Relaxed structures: HCu2PO5

In HCu2PO5, one O atom in 20 (site 2 of 4) was replaced by N or Cl. All runs used one cell of 36 atoms, in which the atoms and the lattice relaxed.

HCu2PO5 (Pnnm), spin-polarized, relaxed in PBE (VASP):
{"group": "Pnnm", "cell": {"a": 8.138, "b": 8.557, "c": 5.995}, "sites": [["Cu", "4f", 0, 0.5, 0.2482], ["Cu", "4g", 0.1401, 0.1271, 0], ["H", "4g", 0.072, 0.7095, 0.5], ["O", "4g", 0.1013, 0.8819, 0], ["O", "4g", 0.1206, 0.6043, 0.5], ["O", "4g", 0.1348, 0.5866, 0], ["O", "8h", 0.1594, 0.2582, 0.2899], ["P", "4g", 0.2317, 0.7468, 0]]}

N substituting for O (site 2 of 4) in HCu2PO5 (Pnnm), 1 in 20, spin-polarized, relaxed in PBE (VASP):
36
Lattice="0 0 5.9765 8.1577 -0.0028 0 -0.003 8.5956 0" pbc="T T T"
O 3.05 0.884 0
N 7.386 0.923 0
Cu 1.101 1.114 0
H 3.45 1.782 0
P 6.276 2.172 0
O 7.082 3.528 0
O 1.112 5.028 0
P 1.919 6.393 0
H 4.735 6.823 0
O 0.884 7.559 0
Cu 7.022 7.641 0
O 5.049 7.756 0
O 5.419 2.055 1.272
O 2.816 6.47 1.255
Cu 8.15 4.33 1.484
Cu 4.036 8.567 1.507
O 1.294 2.229 1.729
O 6.82 6.37 1.716
O 2.949 0.73 2.988
P 2.182 2.11 2.988
H 7.565 2.538 2.988
Cu 5.213 3.236 2.988
O 3.25 3.258 2.988
O 7.167 3.438 2.988
O 0.977 5.225 2.988
O 4.894 5.291 2.988
Cu 2.932 5.39 2.988
H 0.59 6.129 2.988
P 5.952 6.459 2.988
O 5.135 7.816 2.988
O 1.294 2.229 4.247
O 6.82 6.37 4.26
Cu 8.15 4.33 4.493
Cu 4.036 8.567 4.47
O 5.419 2.055 4.705
O 2.816 6.47 4.722
